Relaxed structures: Si2GeSn

Hydrostatic pressure was applied to Si2GeSn. The atoms and the lattice relaxed at each pressure.

Si2GeSn (Fmm2), relaxed in LDA (VASP):
{"group": "Fmm2", "cell": {"a": 4.018, "b": 9.615, "c": 10.258}, "sites": [["Ge", "4a", 0, 0, 0.1653], ["Si", "8c", 0, 0.1845, 0.0068], ["Sn", "4a", 0, 0, 0.8212]]}

Si2GeSn (Fmm2), at 1 GPa, relaxed in r2SCAN (VASP):
{"group": "Fmm2", "cell": {"a": 4.033, "b": 9.65, "c": 10.288}, "sites": [["Ge", "4a", 0, 0, 0.165], ["Si", "8c", 0, 0.1849, 0.0069], ["Sn", "4a", 0, 0, 0.8212]]}

Si2GeSn (Fmm2), at 1 GPa, relaxed in PBEsol (Quantum ESPRESSO):
{"group": "Fmm2", "cell": {"a": 4.023, "b": 9.612, "c": 10.281}, "sites": [["Ge", "4a", 0, 0, 0.1651], ["Si", "8c", 0, 0.1848, 0.0068], ["Sn", "4a", 0, 0, 0.8214]]}

Si2GeSn (Fmm2), at 1 GPa, relaxed in LDA (VASP):
{"group": "Fmm2", "cell": {"a": 4.001, "b": 9.557, "c": 10.216}, "sites": [["Ge", "4a", 0, 0, 0.1654], ["Si", "8c", 0, 0.1846, 0.0067], ["Sn", "4a", 0, 0, 0.8211]]}

Si2GeSn (Fmm2), at 2 GPa, relaxed in r2SCAN (VASP):
{"group": "Fmm2", "cell": {"a": 4.018, "b": 9.595, "c": 10.246}, "sites": [["Ge", "4a", 0, 0, 0.1651], ["Si", "8c", 0, 0.1851, 0.0069], ["Sn", "4a", 0, 0, 0.8211]]}

Si2GeSn (Fmm2), at 2 GPa, relaxed in PBEsol (Quantum ESPRESSO):
{"group": "Fmm2", "cell": {"a": 4.008, "b": 9.553, "c": 10.238}, "sites": [["Ge", "4a", 0, 0, 0.8348], ["Si", "8c", 0, 0.185, 0.9933], ["Sn", "4a", 0, 0, 0.1787]]}

Si2GeSn (Fmm2), at 2 GPa, relaxed in LDA (VASP):
{"group": "Fmm2", "cell": {"a": 3.987, "b": 9.499, "c": 10.174}, "sites": [["Ge", "4a", 0, 0, 0.1656], ["Si", "8c", 0, 0.1848, 0.0067], ["Sn", "4a", 0, 0, 0.821]]}

Si2GeSn (Fmm2), at 3 GPa, relaxed in r2SCAN (VASP):
{"group": "Fmm2", "cell": {"a": 4.004, "b": 9.542, "c": 10.206}, "sites": [["Ge", "4a", 0, 0, 0.1652], ["Si", "8c", 0, 0.1852, 0.0069], ["Sn", "4a", 0, 0, 0.821]]}

Si2GeSn (Fmm2), at 3 GPa, relaxed in PBEsol (Quantum ESPRESSO):
{"group": "Fmm2", "cell": {"a": 3.993, "b": 9.497, "c": 10.199}, "sites": [["Ge", "4a", 0, 0, 0.1654], ["Si", "8c", 0, 0.1851, 0.0067], ["Sn", "4a", 0, 0, 0.8211]]}

Si2GeSn (Fmm2), at 3 GPa, relaxed in LDA (VASP):
{"group": "Fmm2", "cell": {"a": 3.973, "b": 9.445, "c": 10.138}, "sites": [["Ge", "4a", 0, 0, 0.1657], ["Si", "8c", 0, 0.1849, 0.0067], ["Sn", "4a", 0, 0, 0.8209]]}
